ZrHf3N4 (R-3m)

This crystal was modelled from ZrTi3N4 (R-3m; itself made from TiN by substitution) by replacing Ti by Hf.

Method
The geometry is from PBE (VASP, 520 eV cutoff) under symmetry constraints. Values from the machine-learned potential SevenNet-l3i5 follow a separate relaxation.

Computing times, on virtual CPUs of a shared server
Method | k-points | One run
PBE (VASP) | 15×15×15 | 2.5 min on 16 CPUs
SCAN (VASP) | 15×15×15 | 15 min on 8 CPUs
SevenNet-l3i5 | n/a | under 1 s on 1 CPU
One run is the wall time to compute the 8-atom cell from scratch, at fixed geometry with those k-points, plus any analysis of its bands, orbitals and charges, which differs between methods.

The density of states is a broadened average over interpolated bands, and can be 20% or more from the value at the Fermi level itself.

Properties
Formation energy (eV/atom): PBE gives −1.761, SevenNet-l3i5 gives −1.780
Volume per atom (Å³): PBE gives 11.78, SevenNet-l3i5 gives 11.83
Bulk modulus (GPa): SevenNet-l3i5 gives 257
Density of states at E_F (states/eV per atom): PBE gives 0.31

It has no band gap in PBE, and the states at the Fermi level are mainly Hf d and Zr d.

Stability
At 0 K, SevenNet-l3i5 finds no imaginary vibration in a supercell of 32 atoms.

Structure
{"space_group": "R-3m (No. 166, hexagonal axes)", "abc_angstrom": [3.216, 3.216, 31.569], "angles": [90, 90, 120], "sites": [["N", "6c", 0, 0, 0.3771], ["N", "6c", 0, 0, 0.1252], ["Hf", "6c", 0, 0, 0.2498], ["Hf", "3b", 0, 0, 0.5], ["Zr", "3a", 0, 0, 0]]}